Computed properties of AlGa3GeO8 (Cm)

AlGa3GeO8 was derived from Ga4GeO8 (C2/m) by replacing 25% of the Ga by Al in an ordered pattern.

How was it computed?
The geometry is from r2SCAN (500 eV cutoff) under symmetry constraints. Single-point runs followed with the hybrid HSE06. Values from PBEsol follow a separate relaxation.

Computing times, on virtual CPUs of a shared AMD EPYC server
Method | k-points | One run
r2SCAN | 8×8×8 | 3.2 min on 1 CPU
PBEsol | 8×8×8 | 2.2 min on 1 CPU
HSE06 | 5×5×5 | 85 s on 2 CPUs
DD-r2SCANH | 5×5×5 | 70 s on 4 CPUs
One run is the wall time to compute the 13-atom cell from scratch, at fixed geometry with those k-points, plus any analysis of its bands, orbitals and charges, which differs between methods. One run of DD-r2SCANH leaves out the run for its permittivity.

Where are the atoms?
The crystal is monoclinic (Cm). Its primitive cell in POSCAR format:
AlGa3GeO8
1.0
0 -2.9729 0
-6.0323 1.4865 0.0028
-0.6672 1.4865 -7.648
O Al Ga Ge
8 1 3 1
Direct
0.8849 0.4622 0.3076
0.1109 0.5283 0.6936
0.8434 0.9035 0.7832
0.1626 0.1035 0.2217
0.6463 0.8355 0.4571
0.3523 0.1732 0.5314
0.564 0.1961 0.932
0.4384 0.8054 0.0714
0.757 0.1522 0.3619
0.2421 0.8468 0.6375
0.5359 0.3555 0.7162
0.4592 0.6356 0.2827
0.003 0.0023 0.0037

What is known of its stability?
At 0 K, r2SCAN finds no imaginary vibration at the zone centre.

What does the calculation predict?
Band gap (eV): r2SCAN gives 3.42, HSE06 gives 4.60, PBEsol gives 2.62
Formation energy (eV/atom): r2SCAN gives −2.259, PBEsol gives −2.116
Volume per atom (Å³): r2SCAN gives 10.55, PBEsol gives 10.63
Mean static permittivity: r2SCAN gives 9.5, PBEsol gives 10.2
Bulk modulus (GPa): PBEsol gives 165

In r2SCAN the gap is nearly direct; the valence edge is mainly O p; the conduction edge is mainly Ga s and O s. The hybrid DD-r2SCANH in a DFT program disagrees on the band gap, giving 6.16 eV.